Co2Zn2Ta2O9 (P-3c1)

The starting structure is that of Zn4Nb2O9 (P-3c1), with the Zn on one of its sites replaced by Co, and Nb replaced by Ta.

VASP relaxed the atoms and the lattice in PBE+U, with PBE PAW potentials (O, Co, Zn, Ta_pv), a 520 eV cutoff, Gaussian smearing of 0.05 eV, U = 3.32 eV on Co d and 5×5×2 k-points along the computed cell's own vectors. r2SCAN was run once at that geometry, with no U, from the same starting spins. The spins are collinear and spin–orbit coupling is left out, so no moment has an orbital part. An atom's moment is the part within a sphere round it, so the atoms' moments needn't add up to the cell's. In a test, such moments on V to Ni lay typically 0.2 to 0.4 μB from measured ordered moments. In a test, a search of spin orders like the one below ended with antiparallel spins for three in four known antiferromagnets, and with parallel ones for seven in eight ferromagnets.

Computing times, on virtual CPUs of a shared Intel Xeon server
Method | k-points | Work | Runs | Total CPU time
PBE+U (VASP) | 5×5×2 | 1 cell of 30 atoms, relaxed | 6 | 2.9 h
r2SCAN (VASP) | 5×5×2 | 1 cell of 30 atoms, fixed geometry | 1 | 69 min
A total includes any relaxation, mostly from another method's geometry, and further runs for band edges, spin states, other properties or references, whose cells and meshes can differ.

The PBE+U formation energy is against the pure elements, each relaxed by the same method but with no U on Co. It includes the fitted corrections of Wang et al. (2021) that the Materials Project uses: −0.687 eV for each O and −1.638 eV for each Co. In a test on known compounds, such values lay typically 0.05 eV per atom from measured enthalpies, and over 0.18 in one case of ten. It doesn't show whether the crystal is stable against other compounds.

The crystal is trigonal (P-3c1). Its 30-atom cell in POSCAR format:
Co2Zn2Ta2O9
1.0
5.2216 0 0
-2.6108 4.522 0
0 0 14.3154
O Co Zn Ta
18 4 4 4
Direct
0.288 0.288 0.75
0 0.712 0.75
0.712 0 0.75
0.712 0.712 0.25
0 0.288 0.25
0.288 0 0.25
0.6816 0.6585 0.5852
0.3415 0.0231 0.5852
0.9769 0.3184 0.5852
0.0231 0.3415 0.9148
0.3184 0.9769 0.9148
0.6585 0.6816 0.9148
0.3415 0.3184 0.0852
0.6816 0.0231 0.0852
0.9769 0.6585 0.0852
0.0231 0.6816 0.4148
0.6585 0.9769 0.4148
0.3184 0.3415 0.4148
0.3333 0.6667 0.8082
0.6667 0.3333 0.6918
0.6667 0.3333 0.1918
0.3333 0.6667 0.3082
0.3333 0.6667 0.0194
0.6667 0.3333 0.4806
0.6667 0.3333 0.9806
0.3333 0.6667 0.5194
0 0 0.3566
0 0 0.1434
0 0 0.6434
0 0 0.8566

Spin moments in μB, in the same order of atoms:
PBE+U: 0.00 0.00 0.00 0.00 0.00 0.00 −0.02 −0.02 −0.02 0.02 0.02 0.02 −0.02 −0.02 −0.02 0.02 0.02 0.02 2.71 −2.71 −2.71 2.71 0.00 0.00 0.00 0.00 −0.01 0.01 0.01 −0.01
r2SCAN: 0.00 0.00 0.00 0.00 0.00 0.00 −0.03 −0.03 −0.03 0.03 0.03 0.03 −0.03 −0.03 −0.03 0.03 0.03 0.03 2.67 −2.67 −2.67 2.67 0.00 0.00 0.00 0.00 −0.02 0.02 0.02 −0.02

Net spin moment of the 30-atom cell: PBE+U gives 0.00 μB, r2SCAN gives 0.00 μB
Formation energy: PBE+U gives −2.362 eV/atom
Volume: PBE+U gives 11.27 Å³ per atom

In PBE+U the state given has antiparallel spins that cancel, and a gap at the computed k-points. Its spins started with sizes of 4 μB on Co. The crystal was first relaxed from a start with parallel spins, and two other patterns of signs were then tried at that geometry. The lower lay 5 meV per atom of Co below the first state, so it was relaxed in its turn and is the one given. The first had parallel spins, with a net moment of 12.00 μB for this cell. So small a difference leaves the true order open. The relaxation kept the symmetry of the atoms and their starting spins. Any distortions of under 0.02 Å were then averaged out.